Relaxed structures: Rb3NbSe3Te

In Rb3NbSe3Te, a fraction x of the Rb atoms was replaced by Cs. Every composition used one cell of 8 atoms with 3 of these sites, and the atoms and the lattice relaxed.

Rb3NbSe3Te (R3m), relaxed in LDA (VASP):
{"group": "R3m", "cell": {"a": 10.703, "c": 8.163}, "sites": [["Nb", "3a", 0, 0, 0.62], ["Rb", "9b", 0.0427, 0.5213, 0.6714], ["Se", "9b", 0.2132, 0.4265, 0.3897], ["Te", "3a", 0, 0, 0.2946]]}

Rb3NbSe3Te (R3m), relaxed in vdW-DF3-opt2 (Quantum ESPRESSO):
{"group": "R3m", "cell": {"a": 11.017, "c": 8.24}, "sites": [["Nb", "3a", 0, 0, 0.6209], ["Rb", "9b", 0.0403, 0.5201, 0.6709], ["Se", "9b", 0.2155, 0.431, 0.3904], ["Te", "3a", 0, 0, 0.2931]]}

Rb3NbSe3Te (R3m), relaxed in r2SCAN+D3(BJ) (our DFT code):
{"group": "R3m", "cell": {"a": 11.112, "c": 8.2}, "sites": [["Nb", "3a", 0, 0, 0.6211], ["Rb", "9b", 0.0393, 0.5197, 0.6707], ["Se", "9b", 0.2169, 0.4338, 0.3904], ["Te", "3a", 0, 0, 0.2936]]}

CsRb2NbSe3Te (Cm), relaxed in PBEsol (our DFT code):
{"group": "Cm", "cell": {"a": 8.872, "b": 10.618, "c": 7.524, "beta": 120.84}, "sites": [["Cs", "2a", 0.3718, 0.5, 0.3153], ["Nb", "2a", 0.387, 0, 0.3633], ["Rb", "4b", 0.0444, 0.2395, 0.8658], ["Se", "2a", 0.3825, 0, 0.0413], ["Se", "4b", 0.2323, 0.1798, 0.3755], ["Te", "2a", 0.2074, 0.5, 0.6996]]}

CsRb2NbSe3Te (Cm), relaxed in LDA (VASP):
{"group": "Cm", "cell": {"a": 8.659, "b": 10.407, "c": 7.227, "beta": 119.11}, "sites": [["Cs", "2a", 0.1359, 0, 0.6978], ["Nb", "2a", 0.1134, 0.5, 0.6331], ["Rb", "4b", 0.4499, 0.2666, 0.1347], ["Se", "2a", 0.1162, 0.5, 0.9658], ["Se", "4b", 0.2701, 0.3175, 0.6165], ["Te", "2a", 0.2926, 0, 0.2988]]}

CsRb2NbSe3Te (Cm), relaxed in vdW-DF3-opt2 (Quantum ESPRESSO):
{"group": "Cm", "cell": {"a": 8.848, "b": 10.708, "c": 7.418, "beta": 120.11}, "sites": [["Cs", "2a", 0.1331, 0, 0.6896], ["Nb", "2a", 0.1142, 0.5, 0.635], ["Rb", "4b", 0.4506, 0.2643, 0.1359], ["Se", "2a", 0.1191, 0.5, 0.964], ["Se", "4b", 0.2693, 0.3206, 0.6204], ["Te", "2a", 0.2918, 0, 0.2966]]}

CsRb2NbSe3Te (Cm), relaxed in r2SCAN+D3(BJ) (our DFT code):
{"group": "Cm", "cell": {"a": 8.917, "b": 10.762, "c": 7.536, "beta": 121.23}, "sites": [["Cs", "2a", 0.3706, 0.5, 0.3169], ["Nb", "2a", 0.386, 0, 0.363], ["Rb", "4b", 0.0466, 0.2391, 0.8649], ["Se", "2a", 0.3793, 0, 0.039], ["Se", "4b", 0.2324, 0.1781, 0.3754], ["Te", "2a", 0.2083, 0.5, 0.7026]]}

Cs2RbNbSe3Te (Cm), relaxed in PBEsol (our DFT code):
{"group": "Cm", "cell": {"a": 8.394, "b": 11.651, "c": 6.967, "beta": 114.15}, "sites": [["Cs", "4b", 0.0732, 0.2159, 0.8449], ["Nb", "2a", 0.3779, 0, 0.3845], ["Rb", "2a", 0.3458, 0.5, 0.2793], ["Se", "2a", 0.4002, 0, 0.0542], ["Se", "4b", 0.2176, 0.1667, 0.3992], ["Te", "2a", 0.1965, 0.5, 0.6958]]}

Cs2RbNbSe3Te (Cm), relaxed in LDA (VASP):
{"group": "Cm", "cell": {"a": 8.234, "b": 11.201, "c": 6.821, "beta": 112.56}, "sites": [["Cs", "4b", 0.4306, 0.285, 0.1512], ["Nb", "2a", 0.1205, 0.5, 0.6161], ["Rb", "2a", 0.152, 0, 0.7241], ["Se", "2a", 0.0948, 0.5, 0.9513], ["Se", "4b", 0.2826, 0.3273, 0.5982], ["Te", "2a", 0.3042, 0, 0.3075]]}

Cs2RbNbSe3Te (Cm), relaxed in vdW-DF3-opt2 (Quantum ESPRESSO):
{"group": "Cm", "cell": {"a": 8.407, "b": 11.538, "c": 6.996, "beta": 113.57}, "sites": [["Cs", "4b", 0.4287, 0.2834, 0.1524], ["Nb", "2a", 0.1216, 0.5, 0.6164], ["Rb", "2a", 0.1534, 0, 0.7219], ["Se", "2a", 0.0977, 0.5, 0.9469], ["Se", "4b", 0.2826, 0.3307, 0.6008], ["Te", "2a", 0.3026, 0, 0.3062]]}

Cs2RbNbSe3Te (Cm), relaxed in HSE06 (VASP):
{"group": "Cm", "cell": {"a": 8.552, "b": 12.265, "c": 7.136, "beta": 116.18}, "sites": [["Cs", "4b", 0.0794, 0.2165, 0.8404], ["Nb", "2a", 0.3753, 0, 0.3859], ["Rb", "2a", 0.3422, 0.5, 0.2803], ["Se", "2a", 0.394, 0, 0.0638], ["Se", "4b", 0.2171, 0.1581, 0.3963], ["Te", "2a", 0.1977, 0.5, 0.6987]]}

Cs3NbSe3Te (R3m), relaxed in PBEsol (our DFT code):
{"group": "R3m", "cell": {"a": 11.277, "c": 8.667}, "sites": [["Cs", "9b", 0.0456, 0.5228, 0.6734], ["Nb", "3a", 0, 0, 0.6189], ["Se", "9b", 0.2189, 0.4379, 0.3825], ["Te", "3a", 0, 0, 0.3116]]}

Cs3NbSe3Te (R3m), relaxed in LDA (VASP):
{"group": "R3m", "cell": {"a": 10.888, "c": 8.685}, "sites": [["Cs", "9b", 0.0503, 0.5252, 0.6743], ["Nb", "3a", 0, 0, 0.6178], ["Se", "9b", 0.2154, 0.4307, 0.3812], ["Te", "3a", 0, 0, 0.3134]]}

Cs3NbSe3Te (R3m), relaxed in vdW-DF3-opt2 (Quantum ESPRESSO):
{"group": "R3m", "cell": {"a": 11.221, "c": 8.769}, "sites": [["Cs", "9b", 0.0477, 0.5238, 0.6739], ["Nb", "3a", 0, 0, 0.6185], ["Se", "9b", 0.2177, 0.4354, 0.3819], ["Te", "3a", 0, 0, 0.3119]]}

Cs3NbSe3Te (R3m), relaxed in r2SCAN+D3(BJ) (our DFT code):
{"group": "R3m", "cell": {"a": 11.378, "c": 8.744}, "sites": [["Cs", "9b", 0.046, 0.523, 0.6737], ["Nb", "3a", 0, 0, 0.6189], ["Se", "9b", 0.2196, 0.4392, 0.3817], ["Te", "3a", 0, 0, 0.3128]]}

Cs3NbSe3Te (R3m), relaxed in HSE06 (VASP):
{"group": "R3m", "cell": {"a": 11.783, "c": 8.614}, "sites": [["Cs", "9b", 0.0412, 0.5206, 0.6723], ["Nb", "3a", 0, 0, 0.6202], ["Se", "9b", 0.2185, 0.1092, 0.7171], ["Te", "3a", 0, 0, 0.3097]]}
